Computed properties of YScCTe (P63mc)

This crystal was built from YScCSe (P63mc) by replacing Se by Te.

How was it computed?
Our DFT code relaxed the cell in PBEsol, with our DFT code's soft PAW datasets, plane waves to 420 eV, Gaussian smearing of 0.1 eV. A copy was also relaxed with the hybrid HSE06 (our DFT code) and the machine-learned potential PET-MAD-S 1.6.

Computing times, on virtual CPUs of a shared Intel Xeon server
Method | k-points | One run
PBEsol (our DFT code) | 11×11×3 | 51 s on 1 CPU
r2SCAN (our DFT code) | 11×11×3 | 63 s on 1 CPU
mBEEF (VASP) | 11×11×3 | not given
HSE06 (our DFT code) | 9×9×3 | 80 s on 6 CPUs
PET-MAD-S 1.6 | n/a | under 1 s on 1 CPU
One run is the wall time to compute the 8-atom cell from scratch, at fixed geometry with those k-points, plus any analysis of its bands, orbitals and charges, which differs between methods.

The formation energy's elemental references include diamond-cubic C. The resistivity is only the part that phonons cause in a perfect, ordered crystal, by the Boltzmann equation with harmonic phonons and no thermal expansion. In tests, half of 74 compounds measured 1.1 to 2 times r2SCAN's value, or 1.2 to 2.1 times PBEsol's, in part from their defects. A quarter measured more, carbides often several times as much, and a few about a third less than was computed. The mean over directions is the inverse of the mean conductivity, and is near a polycrystal's value. HSE06 tends to make a metal's bands too wide and its moments too large, so a GGA is often nearer to measurement.

What does the calculation predict?
Property | Method and value
Formation energy (eV/atom) | PBEsol gives −0.914, HSE06 gives −1.044, PET-MAD-S 1.6 gives −1.092
Volume per atom (Å³) | PBEsol gives 19.58, HSE06 gives 20.16, PET-MAD-S 1.6 gives 20.23
Resistivity from phonons at 300 K (mean over directions), in μΩ cm | PBEsol gives 59.3
Bulk modulus (GPa) | PBEsol gives 100, PET-MAD-S 1.6 gives 89

It has no band gap in PBEsol, and the states at the Fermi level are mainly Sc d, Y d and Te p. It has none in HSE06 either.

What is known of its stability?
At 0 K, PBEsol finds no imaginary vibration in a supercell of 256 atoms.

Where are the atoms?
The crystal is hexagonal, P63mc (No. 186), with a = 3.662 Å, c = 13.489 Å. Its sites are C 2a (0, 0, 0.3953); Sc 2b (1/3, 2/3, 0.3091); Te 2b (2/3, 1/3, 0.1590); Y 2b (2/3, 1/3, 0.4925).